Crystal record: Rb3TiCl6 (R-3)

This crystal was built from K3TiCl6 (R-3) by replacing K by Rb.

Method
Structure relaxed by HSE06 in our DFT code. Relaxed separately: r2SCAN (our DFT code).

Computing times, on virtual CPUs of a shared Intel Xeon server
Method | k-points | One run
HSE06 (our DFT code) | 4×4×4 | 3 min on 4 CPUs
HSE06 (VASP) | 2×2×2 | not given
r2SCAN (our DFT code) | 4×4×4 | 1.9 min on 2 CPUs
r2SCAN+D3(BJ)-ATM (our DFT code) | 4×4×4 | 2.2 min on 1 CPU
HISS (our DFT code) | 2×2×2 | 3.2 min on 1 CPU
PBEsol+DMFT (w2dynamics) | 6×6×6 | not given
One run is the wall time to compute the 10-atom cell from scratch, at fixed geometry with those k-points, plus any analysis of its bands, orbitals and charges, which differs between methods. Semilocal runs correct the energies, forces and stresses of HSE06 (VASP) for a coarse k-mesh, and a single run's time leaves them out. DMFT's k-points and times are for primitive cells, which can have fewer atoms, and one run covers its bands and all the iterations of its loop.

Bulk Rb3TiCl6 was computed with parallel spins. At its relaxed geometry under PBEsol, the lower of two antiparallel starts ends within 15 meV per magnetic atom, so the true order is left open.

Structure
The crystal is trigonal (R-3). Its primitive cell in JSON:
{"lattice_angstrom": [[3.9735, 2.2941, 6.0061], [-3.9735, 2.2941, 6.0061], [0.0, -4.5882, 6.0061]], "species": ["Cl", "Cl", "Cl", "Cl", "Cl", "Cl", "Rb", "Rb", "Rb", "Ti"], "fractional": [[0.6263, 0.8015, 0.3036], [0.3737, 0.1985, 0.6964], [0.3036, 0.6263, 0.8015], [0.6964, 0.3737, 0.1985], [0.8015, 0.3036, 0.6263], [0.1985, 0.6964, 0.3737], [0.0, 0.0, 0.0], [0.2677, 0.2677, 0.2677], [0.7323, 0.7323, 0.7323], [0.5, 0.5, 0.5]]}

Properties
Band gap (eV): HSE06 gives 2.82, r2SCAN gives 0.77
Formation energy (eV/atom): HSE06 gives −2.046, r2SCAN gives −2.150
Spin moment per atom (μB): HSE06 gives 0.10, r2SCAN gives 0.10
Volume per atom (Å³): HSE06 gives 32.85, r2SCAN gives 31.99

In HSE06 the conduction edge is mainly Ti d. The hybrid HISS in our DFT code disagrees on the band gap, giving 4.20 eV. Local-orbital PBEsol in the program SIESTA disagrees on the band gap, giving 0.00 eV. Dynamical mean-field theory (PBEsol+DMFT in w2dynamics; U = 4.6 eV and J = 0.57 eV on Ti d; a static U of 4 eV on Cl p) describes the paramagnet at 600 K. Such results depend on U and J, and a gap is typically 0.6 eV off. The paramagnet is an insulator, whose states are 88% Ti d just below the gap and 91% just above. It has a gap of about 1.0 eV and unscreened d moments of up to 1.0 μB.

Stability
At 0 K, PBEsol in our DFT code finds no imaginary vibration at the zone centre, though the machine-learned potential PET-OMat-S finds a vibration that is very soft or unstable.